Relaxed structures: HfSSe

One point defect at a time was put into HfSSe: S vacancy; Se vacancy. The perfect cell has 24 atoms. Its lattice was held, and the atoms relaxed.

HfSSe (P-3m1), relaxed in PBE+D3(BJ) (VASP):
{"group": "P-3m1", "cell": {"a": 3.657, "c": 11.839}, "sites": [["Hf", "2c", 0, 0, 0.2609], ["S", "2d", "1/3", "2/3", 0.6208], ["Se", "2d", "1/3", "2/3", 0.1232]]}

A neutral S vacancy in HfSSe (P-3m1), 24-atom cell, spin-polarized, relaxed in PBE+D3(BJ) (VASP):
{"group": "P3m1", "cell": {"a": 7.315, "c": 11.839}, "sites": [["Hf", "1a", 0, 0, 0.263], ["Hf", "1a", 0, 0, 0.7377], ["Hf", "3d", 0.5, 0, 0.2603], ["Hf", "3d", 0.5045, 0.0089, 0.7415], ["S", "1c", "2/3", "1/3", 0.3785], ["S", "3d", 0.1676, 0.3352, 0.3802], ["S", "3d", 0.3363, 0.1682, 0.6195], ["Se", "1b", "1/3", "2/3", 0.1225], ["Se", "1c", "2/3", "1/3", 0.8803], ["Se", "3d", 0.1679, 0.3359, 0.8743], ["Se", "3d", 0.3315, 0.1658, 0.1233]]}

A neutral Se vacancy in HfSSe (P-3m1), 24-atom cell, spin-polarized, relaxed in PBE+D3(BJ) (VASP):
{"group": "P3m1", "cell": {"a": 7.315, "c": 11.839}, "sites": [["Hf", "1c", "2/3", "1/3", 0.2591], ["Hf", "1c", "2/3", "1/3", 0.7418], ["Hf", "3d", 0.1667, 0.3333, 0.7388], ["Hf", "3d", 0.1703, 0.3405, 0.263], ["S", "1a", 0, 0, 0.6199], ["S", "1b", "1/3", "2/3", 0.3816], ["S", "3d", 0.3307, 0.1653, 0.3769], ["S", "3d", 0.5009, 0.0018, 0.6211], ["Se", "1b", "1/3", "2/3", 0.8763], ["Se", "3d", 0.0032, 0.5016, 0.1218], ["Se", "3d", 0.3312, 0.1656, 0.8778]]}
